Computed properties of Bi4Sb4Te3Se3 (Cm)

This crystal was built from Bi8Te3Se3 (C2/m; itself made from Bi4Te3 by substitution) by replacing 50% of the Bi by Sb in an ordered pattern.

How was it computed?
We optimised the atoms and lattice with plane-wave PBE in VASP, keeping the symmetry. For comparison we relaxed it with the machine-learned potential PET-OMAD-S+D3(BJ).

Computing times, on virtual CPUs of a shared server
Method | k-points | One run
PBE (VASP) | 6×4×6 | 3.9 min on 8 CPUs
PET-OMAD-S+D3(BJ) | n/a | under 1 s on 1 CPU
One run is the wall time to compute the 14-atom cell from scratch, at fixed geometry with those k-points, plus any analysis of its bands, orbitals and charges, which differs between methods.

Where are the atoms?
The crystal is monoclinic (Cm). Its primitive cell in extended XYZ format, in Å:
14
Lattice="0 4.3429 0 -0.676 0 7.4895 14.0485 -2.1715 -0.0241" pbc="T T T"
Se 13.362 2.171 7.449
Se 3.344 2.171 1.626
Se 10.076 0 5.843
Te 10.251 2.171 2.199
Te -0.323 2.171 3.748
Te 3.166 0 5.279
Bi 12.074 0 0.957
Bi 7.512 0 3.191
Bi 1.344 2.171 6.514
Bi 7.158 2.171 6.901
Sb 1.759 0 2.609
Sb 6.101 0 0.545
Sb 11.692 2.171 4.887
Sb 5.753 2.171 4.254

What does the calculation predict?
Property | PBE | PET-OMAD-S+D3(BJ)
Formation energy (eV/atom) | −0.169 | −0.169
Volume per atom (Å³) | 32.63 | 28.74
Bulk modulus (GPa) | n/a | 50

What is known of its stability?
At 0 K, PET-OMAD-S+D3(BJ) finds no imaginary vibration in a supercell of 28 atoms.